Relaxed structures: BaMg2Pb2

Films of BaMg2Pb2 with (100) faces were cut to different thicknesses. Each has the bulk's composition, and bare surfaces. The in-plane lattice was held at the bulk's, and all atoms relaxed.

BaMg2Pb2 (P4/nmm), relaxed in PBEsol (GPAW):
{"group": "P4/nmm", "origin": 2, "cell": {"a": 4.934, "c": 12.224}, "sites": [["Ba", "2c", 0.25, 0.25, 0.7486], ["Mg", "2a", 0.25, 0.75, 0], ["Mg", "2c", 0.25, 0.25, 0.3652], ["Pb", "2b", 0.25, 0.75, 0.5], ["Pb", "2c", 0.25, 0.25, 0.1348]]}

The (100) surface of BaMg2Pb2 (P4/nmm), 4.9 Å film, relaxed in PBEsol (GPAW):
10
Lattice="4.9345 0 0 0 12.2238 0 0 0 15.4678" pbc="T T F"
Mg 0 4.494 6.253
Pb 0 1.641 6.538
Mg 2.467 0.138 6.635
Pb 2.467 6.292 6.593
Ba 0 9.011 6.796
Ba 2.467 3.213 8.672
Mg 0 12.086 8.833
Pb 0 5.932 8.875
Pb 2.467 10.583 8.929
Mg 2.467 7.73 9.215

The (100) surface of BaMg2Pb2 (P4/nmm), 7.4 Å film, relaxed in PBEsol (GPAW):
15
Lattice="4.9345 0 0 0 12.2238 0 0 0 17.9357" pbc="T T F"
Mg 0 4.544 6.259
Pb 2.467 6.257 6.294
Pb 0 1.628 6.479
Ba 0 8.93 6.623
Mg 2.467 0.201 6.785
Ba 2.467 3.287 8.968
Pb 0 5.934 8.968
Mg 2.467 7.542 8.968
Pb 2.467 10.404 8.968
Mg 0 12.209 8.968
Mg 2.467 0.201 11.151
Ba 0 8.93 11.312
Pb 0 1.628 11.456
Pb 2.467 6.257 11.641
Mg 0 4.544 11.677

The (100) surface of BaMg2Pb2 (P4/nmm), 9.9 Å film, relaxed in PBEsol (GPAW):
20
Lattice="4.9345 0 0 0 12.2238 0 0 0 20.4035" pbc="T T F"
Mg 0 4.35 6.249
Pb 0 1.5 6.4
Pb 2.467 6.224 6.442
Mg 2.467 0.162 6.666
Ba 0 9.112 6.705
Pb 0 6.022 8.734
Ba 2.467 3.113 8.918
Pb 2.467 10.521 8.922
Mg 0 0.054 8.995
Mg 2.467 7.67 9.071
Mg 0 4.554 11.332
Mg 2.467 12.17 11.409
Pb 0 1.703 11.481
Ba 0 9.111 11.486
Pb 2.467 6.202 11.669
Ba 2.467 3.112 13.698
Mg 0 12.062 13.738
Pb 0 6 13.961
Pb 2.467 10.724 14.004
Mg 2.467 7.874 14.155
